Relaxed structures: Pd4Cu3Sn2

In Pd4Cu3Sn2, every Cu atom was replaced by Co, Ni, Ag or In. Each began in the structure of Pd4Cu3Sn2, and the atoms and the lattice relaxed within its symmetry.

Pd4Cu3Sn2 (C2/m), relaxed in PBEsol:
{"group": "C2/m", "cell": {"a": 8.277, "b": 4.027, "c": 8.166, "beta": 103.45}, "sites": [["Cu", "2a", 0, 0, 0], ["Cu", "4i", 0.1552, 0.5, 0.5481], ["Pd", "4i", 0.0117, 0, 0.3328], ["Pd", "4i", 0.1638, 0.5, 0.891], ["Sn", "4i", 0.1776, 0.5, 0.2295]]}

Pd4Cu3Sn2 (C2/m), relaxed in HSE06:
{"group": "C2/m", "cell": {"a": 8.221, "b": 4.107, "c": 8.221, "beta": 101.36}, "sites": [["Cu", "2a", 0, 0, 0], ["Cu", "4i", 0.1566, 0.5, 0.5487], ["Pd", "4i", 0.0107, 0, 0.3298], ["Pd", "4i", 0.1649, 0.5, 0.8907], ["Sn", "4i", 0.1766, 0.5, 0.2278]]}

Pd4Ni3Sn2 (C2/m), relaxed in HSE06:
{"group": "C2/m", "cell": {"a": 8.377, "b": 4.005, "c": 8.029, "beta": 105.54}, "sites": [["Ni", "2a", 0, 0, 0], ["Ni", "4i", 0.1564, 0.5, 0.5509], ["Pd", "4i", 0.014, 0, 0.337], ["Pd", "4i", 0.1593, 0.5, 0.8913], ["Sn", "4i", 0.1813, 0.5, 0.2367]]}

Pd4Ag3Sn2 (C2/m), relaxed in HSE06:
{"group": "C2/m", "cell": {"a": 8.352, "b": 4.271, "c": 8.612, "beta": 98.04}, "sites": [["Ag", "2a", 0, 0, 0], ["Ag", "4i", 0.1625, 0.5, 0.5512], ["Pd", "4i", 0.0019, 0, 0.3215], ["Pd", "4i", 0.1697, 0.5, 0.8872], ["Sn", "4i", 0.1687, 0.5, 0.2168]]}

Pd4In3Sn2 (C2/m), unstable to distortion according to a learned potential, relaxed in HSE06:
{"group": "C2/m", "cell": {"a": 9.276, "b": 4.245, "c": 9.243, "beta": 100.64}, "sites": [["In", "2a", 0, 0, 0], ["In", "4i", 0.1291, 0.5, 0.4292], ["Pd", "4i", 0.0969, 0, 0.6357], ["Pd", "4i", 0.1341, 0.5, 0.1354], ["Sn", "4i", 0.1718, 0.5, 0.8228]]}

Pd4Ag3Sn2 (C2/m), held on the lattice of Pd4Cu3Sn2, relaxed in PBEsol:
{"group": "C2/m", "cell": {"a": 8.277, "b": 4.027, "c": 8.167, "beta": 103.45}, "sites": [["Ag", "2a", 0, 0, 0], ["Ag", "4i", 0.1623, 0.5, 0.551], ["Pd", "4i", 0.0018, 0, 0.3279], ["Pd", "4i", 0.1669, 0.5, 0.889], ["Sn", "4i", 0.1706, 0.5, 0.2206]]}

Pd4Ag3Sn2 (C2/m), held on the lattice of Pd4Cu3Sn2, relaxed in HSE06:
{"group": "C2/m", "cell": {"a": 8.22, "b": 4.107, "c": 8.222, "beta": 101.31}, "sites": [["Ag", "2a", 0, 0, 0], ["Ag", "4i", 0.1626, 0.5, 0.5511], ["Pd", "4i", 0.002, 0, 0.3262], ["Pd", "4i", 0.1673, 0.5, 0.8886], ["Sn", "4i", 0.1705, 0.5, 0.2195]]}
